Relaxed structures: RuTe2

In RuTe2, every Ru atom was replaced by Mo, Rh or Ir. Each began in the structure of RuTe2, and the atoms and the lattice relaxed within its symmetry.

RuTe2 (Pnnm), relaxed in PBEsol (VASP):
{"group": "Pnnm", "cell": {"a": 5.266, "b": 6.382, "c": 4.016}, "sites": [["Ru", "2a", 0, 0, 0], ["Te", "4g", 0.222, 0.3658, 0]]}

MoTe2 (Pnnm), relaxed in PBEsol (VASP):
{"group": "Pnnm", "cell": {"a": 5.968, "b": 6.758, "c": 3.437}, "sites": [["Mo", "2a", 0, 0, 0], ["Te", "4g", 0.1933, 0.3541, 0]]}

RhTe2 (Pnnm), relaxed in PBEsol (VASP):
{"group": "Pnnm", "cell": {"a": 5.396, "b": 6.402, "c": 4.071}, "sites": [["Rh", "2a", 0, 0, 0], ["Te", "4g", 0.2242, 0.3665, 0]]}
